Crystal record: C6H22Br4N2Sn (P-1)

C6H22Br4N2Sn was modelled from C6H22Cl4N2Sn (P-1) by replacing Cl by Br.

Method
We optimised the atoms and lattice with plane-wave r2SCAN+D3(BJ) in our DFT code, keeping the symmetry. We then ran the hybrid HSE06+D3(BJ) (VASP) on the result.

Computing times, on virtual CPUs of a shared AMD EPYC server
Method | k-points | One run
r2SCAN+D3(BJ) (our DFT code) | 3×3×3 | 68 s on 1 CPU
r2SCAN+D3(BJ) (VASP) | 3×3×3 | not given
r2SCAN (our DFT code) | 3×3×3 | 78 s on 2 CPUs
mBEEF (VASP) | 3×3×3 | not given
DSH (our DFT code) | 2×2×2 | 1.7 min on 1 CPU
HSE06+D3(BJ) (VASP) | 3×3×3 | not given
One run is the wall time to compute the 35-atom cell from scratch, at fixed geometry with those k-points, plus any analysis of its bands, orbitals and charges, which differs between methods. One run of DSH (our DFT code) leaves out the run for its permittivity. Semilocal runs correct the energies, forces and stresses of HSE06+D3(BJ) (VASP) for a coarse k-mesh, and a single run's time leaves them out.

The formation energy's elemental references include the Br2 molecule and diamond-cubic C. The HSE06+D3(BJ) k-mesh is coarse, which can put its gap about 0.05 eV off.

Properties
Band gap (eV): r2SCAN+D3(BJ) gives 4.46, HSE06+D3(BJ) gives 5.15
Formation energy (eV/atom): r2SCAN+D3(BJ) gives −0.379
Volume per atom (Å³): r2SCAN+D3(BJ) gives 11.36

In r2SCAN+D3(BJ) the gap is nearly direct; the valence edge is mainly Br p. The hybrid DSH in our DFT code disagrees on the band gap, giving 6.90 eV.

Stability
At 0 K, rVV10 in our DFT code finds no imaginary vibration at the zone centre.

Structure
Triclinic, P-1 (No. 2), with a = 6.771 Å, b = 7.518 Å, c = 8.357 Å, α = 108.2°, β = 96.9°, γ = 94.9°
H 2i (0.253, 0.721, 0.214), 2i (0.061, 0.166, 0.848), 2i (0.069, 0.069, 0.233), 2i (0.125, 0.373, 0.523), 2i (0.276, 0.455, 0.729), 2i (0.298, 0.228, 0.583), 2i (0.840, 0.254, 0.066), 2i (0.049, 0.930, 0.370), 2i (0.575, 0.222, 0.000), 2i (0.296, 0.978, 0.012), 2i (0.627, 0.060, 0.716)
C 2i (0.064, 0.927, 0.242), 2i (0.286, 0.837, 0.023), 2i (0.269, 0.371, 0.596)
N 2i (0.253, 0.853, 0.199)
Br 2i (0.258, 0.407, 0.181), 2i (0.662, 0.162, 0.389)
Sn 1h (1/2, 1/2, 1/2)